Computed properties of NbPt2Ag (P4/mmm)

NbPt2Ag was modelled from HfPt2Ag (P4/mmm) by replacing Hf by Nb.

How was it computed?
We optimised the atoms and lattice with plane-wave r2SCAN in our DFT code, keeping the symmetry. For comparison we relaxed it with the hybrid HSE06 (our DFT code).

Computing times, on virtual CPUs of a shared Intel Xeon server
Method | k-points | One run
r2SCAN (our DFT code) | 11×11×7 | 57 s on 1 CPU
r2SCAN+SOC (our DFT code) | 11×11×7 | 1.7 min on 1 CPU
mBEEF (VASP) | 11×11×7 | not given
HSE06 (our DFT code) | 9×9×6 | 64 s on 4 CPUs
One run is the wall time to compute the 4-atom cell from scratch, at fixed geometry with those k-points, plus any analysis of its bands, orbitals and charges, which differs between methods.

A machine-learned potential finds that this structure, once disturbed, distorts and gains at least 8 meV per atom. The plasma energy is the unscreened one, from the bands' slopes on the Fermi surface, which was sampled on a fine grid of its own, and not on the k-mesh. It is not the plasmon's energy, which is shifted by transitions between bands. Among metals that have been measured, Drude fits to optical data mostly come within 10% of such values for simple and noble metals. They are up to about 40% lower for transition metals and their compounds, and lower still for strongly correlated ones. The mean over directions is a root mean square. Spin-orbit coupling can matter with Pt: in tests on metals with 5d elements, it lowered the plasma energy by 5% typically and 17% at most. The product ρλ of resistivity and mean free path follows from the Fermi surface alone, which was sampled on a fine grid of its own, and not on the k-mesh. It assumes one mean free path λ for all electrons, and gives neither ρ nor λ by itself. The smaller it is, the less resistivity a thin film's or wire's surfaces add. As a guide to real films it is rough: among metals that have been measured, fits to resistivity against thickness match it for some, and are larger for most, at times tenfold. The mean over directions is a harmonic one, and can be far from the value in any one direction: here the values in the basal plane and along c differ by a factor of up to 1.7. Spin-orbit coupling can matter with Pt: in tests on W and Pt, it raised ρλ by 10 to 25%. HSE06 tends to make a metal's bands too wide and its moments too large, so a GGA is often nearer to measurement.

Where are the atoms?
The crystal is tetragonal (P4/mmm). Its primitive cell in POSCAR format:
NbPt2Ag
1.0
3.4163 0 0
0 3.4163 0
0 0 5.625
Ag Nb Pt
1 1 2
Direct
0 0 0.5
0 0 0
0.5 0.5 0.2444
0.5 0.5 0.7556

What does the calculation predict?
Property | r2SCAN | HSE06
Formation energy (eV/atom) | −0.362 | −0.397
Volume per atom (Å³) | 16.41 | 16.31
Drude plasma energy (mean over directions), in eV | 4.59 | n/a
Resistivity times mean free path, ρλ (mean over directions), in 10⁻¹⁶ Ω m² | 11.3 | n/a

It has no band gap in r2SCAN, and the states at the Fermi level are mainly Nb d and Pt d. It has none in HSE06 either.

What is known of its stability?
At 0 K, PBEsol in our DFT code finds almost no stiffness against one strain.